TiCo6Si3Ge3 (P3m1)

This crystal was modelled from TiCo6Ge6 (P6/mmm) by replacing 50% of the Ge by Si in an ordered pattern.

We optimised the atoms and lattice with plane-wave PBEsol in Quantum ESPRESSO, keeping the symmetry. We then ran rSCAN (GPAW) on the result. For comparison we relaxed it with the machine-learned potential PET-OMat-S.

Computing times, on virtual CPUs of a shared server
Method | k-points | One run
PBEsol (Quantum ESPRESSO) | 8×8×5 | 3.1 min on 16 CPUs
rSCAN (GPAW) | 8×8×5 | not given
PET-OMat-S | n/a | under 1 s on 1 CPU
One run is the wall time to compute the 13-atom cell from scratch, at fixed geometry with those k-points, plus any analysis of its bands, orbitals and charges, which differs between methods.

The density of states is a broadened average over interpolated bands, and can be 20% or more from the value at the Fermi level itself. The spins were started parallel, and another order may lie lower.

The crystal is trigonal (P3m1). Its primitive cell in fractional coordinates:
a, b, c = 4.881, 4.881, 7.512 Å; α, β, γ = 90°, 90°, 120°
Ti 0 0 0.0016
Co 0.5 0.5 0.7496
Co 0.5 0 0.7496
Co 0 0.5 0.7496
Co 0.5 0.5 0.2476
Co 0.5 0.0001 0.2476
Co 0.9999 0.5 0.2476
Ge 0.6667 0.3333 0.9989
Ge 0.3333 0.6667 0.4993
Ge 0 0 0.3409
Si 0.3333 0.6667 0.9991
Si 0.6667 0.3333 0.4995
Si 0 0 0.6693

Property | PBEsol | PET-OMat-S | rSCAN
Formation energy (eV/atom) | −0.481 | −0.413 | n/a
Spin moment per atom (μB) | 0.02 | n/a | 0.06
Volume per atom (Å³) | 11.92 | 12.36 | n/a
Bulk modulus (GPa) | n/a | 185 | n/a
Density of states within 0.4 eV of E_F (states/eV per atom) | 0.69 | n/a | 0.54

It has no band gap in PBEsol, and the states at the Fermi level are mainly Co d and Ti d.

At 0 K, PET-OMat-S finds it unstable, with imaginary vibration at the zone centre (down to 104i cm⁻¹). Its PBEsol energy of mixing from TiCo6Ge6 and TiCo6Si6 in the P6/mmm structure is +15 meV/atom.